Relaxed structures: Y2PdGa7

In Y2PdGa7, one Y atom in 6 was replaced by La or Hf. All runs used one cell of 30 atoms, in which the atoms and the lattice relaxed.

Y2PdGa7 (C222), relaxed in r2SCAN:
{"group": "C222", "cell": {"a": 5.9, "b": 5.906, "c": 10.658}, "sites": [["Ga", "2b", 0, 0.5, 0], ["Ga", "2c", 0, 0.5, 0.5], ["Ga", "2d", 0, 0, 0.5], ["Ga", "4k", 0.25, 0.25, 0.6405], ["Ga", "4k", 0.25, 0.25, 0.8665], ["Pd", "2a", 0, 0, 0], ["Y", "4k", 0.25, 0.25, 0.244]]}

Y2PdGa7 (started in C222), relaxed in PBEsol (doubtful: it relaxed to a cell whose proportions differ from the given one's by over 8%):
{"group": "P-4m2", "cell": {"a": 4.135, "c": 10.64}, "sites": [["Ga", "1b", 0.5, 0.5, 0], ["Ga", "1c", 0.5, 0.5, 0.5], ["Ga", "1d", 0, 0, 0.5], ["Ga", "2g", 0, 0.5, 0.6416], ["Ga", "2g", 0, 0.5, 0.8663], ["Pd", "1a", 0, 0, 0], ["Y", "2g", 0, 0.5, 0.2461]]}

Y2PdGa7 (C222), relaxed in HSE06:
{"group": "C222", "cell": {"a": 5.914, "b": 5.921, "c": 10.723}, "sites": [["Ga", "2b", 0, 0.5, 0], ["Ga", "2c", 0, 0.5, 0.5], ["Ga", "2d", 0, 0, 0.5], ["Ga", "4k", 0.25, 0.25, 0.6416], ["Ga", "4k", 0.25, 0.25, 0.8671], ["Pd", "2a", 0, 0, 0], ["Y", "4k", 0.25, 0.25, 0.2432]]}

La substituting for Y in Y2PdGa7 (C222), 1 in 6, relaxed in r2SCAN:
30
Lattice="-4.202 4.2168 0 -4.1863 -8.418 0 0 0 10.6412" pbc="T T T"
Ga -6.286 -2.065 0.003
Ga -2.107 2.075 0.003
Ga -6.29 -4.204 1.362
Ga -6.27 0.043 1.417
Ga -2.123 -0.033 1.417
Y -4.2 -2.107 2.579
Y -4.193 2.117 2.579
La -4.189 -6.312 2.666
Ga -6.29 -4.204 3.825
Ga -6.267 0.043 3.842
Ga -2.127 -0.033 3.842
Ga -4.188 -4.192 5.331
Ga -6.281 -2.09 5.317
Ga -2.096 -2.103 5.345
Ga -4.197 0.005 5.347
Ga -2.113 2.1 5.317
Ga -4.206 4.203 5.331
Ga -4.189 -6.312 6.806
Ga -4.206 -2.105 6.815
Ga -4.188 2.116 6.815
Y -2.096 -4.207 8.043
Y -2.096 0.001 8.043
Y -6.29 -4.204 8.065
Ga -4.189 -6.312 9.235
Ga -4.204 -2.097 9.22
Ga -4.189 2.108 9.22
Pd -4.153 -4.191 10.619
Ga -2.096 -2.103 10.614
Pd -4.197 0.005 10.619
Pd -0.038 -0.015 10.619

La substituting for Y in Y2PdGa7 (C222), 1 in 6, relaxed in PBEsol (doubtful: it relaxed to a cell whose proportions differ from the given one's by over 8%):
30
Lattice="-4.1576 4.1732 0 -4.151 -8.3398 0 0 0 10.6183" pbc="T T T"
Ga -6.223 -2.042 0.009
Ga -2.087 2.046 0.009
Ga -6.231 -4.168 1.356
Ga -6.208 0.045 1.422
Ga -2.103 -0.04 1.422
Y -4.162 -2.088 2.601
Y -4.148 2.092 2.601
La -4.152 -6.254 2.663
Ga -6.231 -4.168 3.797
Ga -6.209 0.037 3.826
Ga -2.102 -0.032 3.826
Ga -4.154 -4.162 5.318
Ga -6.228 -2.078 5.302
Ga -2.077 -2.084 5.338
Ga -4.155 0.002 5.338
Ga -2.083 2.082 5.302
Ga -4.156 4.166 5.318
Ga -4.152 -6.254 6.811
Ga -4.171 -2.092 6.808
Ga -4.139 2.096 6.808
Y -6.231 -4.168 8.027
Y -2.078 -4.166 8.002
Y -2.075 -0.003 8.002
Ga -4.152 -6.254 9.22
Ga -4.168 -2.079 9.195
Ga -4.143 2.083 9.195
Pd -4.111 -4.151 10.599
Ga -2.077 -2.084 10.585
Pd -4.155 0.002 10.597
Pd -0.042 -0.018 10.599

La substituting for Y in Y2PdGa7 (C222), 1 in 6, relaxed in HSE06:
30
Lattice="-4.2103 4.2256 0 -4.1912 -8.4322 0 0 0 10.7111" pbc="T T T"
Ga -6.304 -2.069 0.005
Ga -2.103 2.081 0.005
Ga -6.3 -4.21 1.369
Ga -6.283 0.044 1.421
Ga -2.125 -0.031 1.421
Y -4.209 -2.109 2.587
Y -4.199 2.122 2.587
La -4.194 -6.323 2.682
Ga -6.3 -4.21 3.836
Ga -6.278 0.047 3.854
Ga -2.13 -0.034 3.854
Ga -6.292 -2.092 5.349
Ga -2.116 2.105 5.349
Ga -4.195 -4.199 5.364
Ga -2.099 -2.106 5.383
Ga -4.204 0.006 5.383
Ga -4.213 4.211 5.364
Ga -4.194 -6.323 6.86
Ga -4.214 -2.108 6.874
Ga -4.194 2.121 6.874
Y -6.3 -4.21 8.122
Y -2.098 -4.213 8.103
Y -2.099 0 8.103
Ga -4.194 -6.323 9.294
Ga -4.215 -2.102 9.291
Ga -4.193 2.114 9.291
Pd -4.161 -4.203 10.689
Ga -2.099 -2.106 10.684
Pd -4.204 0.006 10.69
Pd -0.036 -0.009 10.689

Hf substituting for Y in Y2PdGa7 (C222), 1 in 6, relaxed in r2SCAN:
30
Lattice="-4.1476 4.1575 0 -4.134 -8.3014 0 0 0 10.6748" pbc="T T T"
Pd -4.179 -4.179 0.02
Pd -8.241 -4.114 0.02
Ga -2.069 -2.074 0.048
Pd -4.143 0.005 0.033
Ga -2.095 -4.19 1.441
Ga -2.044 0.042 1.441
Ga -6.21 -4.146 1.491
Hf -4.136 -6.225 2.298
Y -4.136 -2.057 2.632
Y -4.15 2.066 2.632
Ga -2.132 -4.21 3.828
Ga -2.007 0.061 3.828
Ga -6.21 -4.146 3.856
Ga -6.206 -6.219 5.348
Ga -6.214 -2.073 5.348
Ga -2.069 -2.074 5.305
Ga -4.143 0.005 5.308
Ga -8.276 -4.148 5.358
Ga -4.144 -4.144 5.358
Ga -4.136 -6.225 6.839
Ga -4.125 -2.053 6.851
Ga -4.161 2.062 6.851
Y -6.21 -4.146 8.051
Y -6.214 0.004 8.094
Y -2.072 0.005 8.094
Ga -4.136 -6.225 9.228
Ga -4.117 -2.077 9.261
Ga -4.169 2.086 9.261
Ga -6.218 -6.198 10.662
Ga -6.203 -2.094 10.662

Hf substituting for Y in Y2PdGa7 (C222), 1 in 6, relaxed in PBEsol (doubtful: it relaxed to a cell whose proportions differ from the given one's by over 8%):
30
Lattice="-4.1106 4.1019 0 -4.1095 -8.2028 0 0 0 10.6567" pbc="T T T"
Pd -8.187 -4.066 0.022
Pd -4.143 -4.136 0.022
Ga -2.055 -2.051 0.049
Pd -4.11 0 0.03
Ga -2.079 -4.144 1.439
Ga -2.03 0.043 1.439
Ga -6.165 -4.101 1.477
Hf -4.11 -6.152 2.444
Y -4.102 -2.043 2.643
Y -4.118 2.043 2.643
Ga -2.112 -4.159 3.807
Ga -6.165 -4.101 3.823
Ga -1.997 0.058 3.807
Ga -6.166 -6.145 5.339
Ga -8.213 -4.105 5.335
Ga -4.117 -4.097 5.335
Ga -6.164 -2.058 5.339
Ga -2.055 -2.051 5.296
Ga -4.11 0 5.291
Ga -4.11 -6.152 6.828
Ga -4.09 -2.032 6.853
Ga -4.131 2.032 6.853
Y -6.165 -4.101 8.01
Y -6.163 -0.006 8.049
Y -2.057 0.006 8.049
Ga -4.11 -6.152 9.197
Ga -4.088 -2.059 9.247
Ga -4.133 2.06 9.247
Ga -6.157 -6.128 10.641
Ga -6.173 -2.074 10.641

Hf substituting for Y in Y2PdGa7 (C222), 1 in 6, relaxed in HSE06:
30
Lattice="-4.1573 4.1646 0 -4.1499 -8.3219 0 0 0 10.7285" pbc="T T T"
Pd -4.186 -4.197 0.019
Pd -8.273 -4.12 0.019
Ga -2.076 -2.08 0.047
Pd -4.155 0.002 0.033
Ga -2.101 -4.199 1.444
Ga -2.051 0.04 1.444
Ga -6.23 -4.158 1.479
Hf -4.151 -6.241 2.355
Y -4.148 -2.066 2.637
Y -4.162 2.071 2.637
Ga -2.139 -4.22 3.839
Ga -2.014 0.06 3.839
Ga -6.23 -4.158 3.854
Ga -2.076 -2.08 5.331
Ga -4.155 0.002 5.332
Ga -6.228 -6.234 5.373
Ga -4.16 -4.152 5.383
Ga -6.231 -2.083 5.373
Ga -4.149 4.157 5.383
Ga -4.151 -6.241 6.873
Ga -4.136 -2.057 6.898
Ga -4.173 2.062 6.898
Y -6.23 -4.158 8.095
Y -6.231 0.001 8.138
Y -2.079 0.004 8.138
Ga -4.151 -6.241 9.269
Ga -4.134 -2.086 9.319
Ga -4.176 2.091 9.319
Ga -6.228 -6.22 10.714
Ga -6.232 -2.097 10.714
